Crystal record: CsRbSn2O3 (C2)

CsRbSn2O3 was derived from K2Pb2O3 (I213) by replacing 50% of the K by Cs in an ordered pattern, then replacing Pb by Sn, then replacing K by Rb.

How was it computed?
r2SCAN: meta-GGA DFT (our DFT code), gave the structure
HSE06: hybrid DFT (VASP), at the r2SCAN geometry
PBEsol: plane-wave DFT (our DFT code), relaxed for itself
MACE-MPA-0: machine-learned potential, relaxed for itself

Computing times, on virtual CPUs of a shared AMD EPYC server
Method | k-points | One run
r2SCAN (our DFT code) | 4×4×4 | 2.1 min on 1 CPU
PBEsol (our DFT code) | 4×4×4 | 72 s on 1 CPU
r2SCAN (our DFT code, second run) | 4×4×4 | 71 s on 1 CPU
TM (VASP) | 4×4×4 | not given
r2SCANh (our DFT code) | 3×3×3 | 94 s on 2 CPUs
HSE06 (VASP) | 3×3×3 | not given
MACE-MPA-0 | n/a | under 1 s on 1 CPU
One run is the wall time to compute the 14-atom cell from scratch, at fixed geometry with those k-points, plus any analysis of its bands, orbitals and charges, which differs between methods.

What does the calculation predict?
Property | r2SCAN | HSE06 | PBEsol | MACE-MPA-0
Band gap (eV) | 1.78 | 2.18 | 1.32 | n/a
Formation energy (eV/atom) | −1.567 | n/a | −1.465 | −1.543
Volume per atom (Å³) | 24.85 | n/a | 24.16 | 27.06
Mean static permittivity | 8.4 | n/a | 9.5 | n/a
Bulk modulus (GPa) | n/a | n/a | 22 | 16
Harmonic-mean electron mass (m_e) | 0.991 | n/a | 0.959 | n/a
Harmonic-mean hole mass (m_e) | 0.34 | n/a | 0.28 | n/a
Mean electronic permittivity | 4.18 | n/a | 4.79 | n/a

In r2SCAN the gap is nearly direct; the valence edge is mainly O p, Sn p and Sn s.

What is known of its stability?
At 0 K, r2SCAN finds no imaginary vibration at the zone centre.

Where are the atoms?
Monoclinic, C2 (No. 5), with a = 12.510 Å, b = 8.863 Å, c = 8.853 Å, β = 134.9°
O 2b (0, 0.238, 1/2), 2a (0, 0.252, 0), 4c (0.2568, 0.751, 0.008), 4c (0.2535, 0.499, 0.247)
Rb 4c (0.0027, 0.002, 0.750)
Cs 4c (0.0060, 0.505, 0.262)
Sn 4c (0.2308, 0.230, 0.749), 4c (0.2306, 0.268, 0.211)

Cs has 6 O at 3.16 to 3.20 Å; Rb has 6 O at 3.03 to 3.17 Å; Sn has 3 O at 2.05 to 2.06 Å.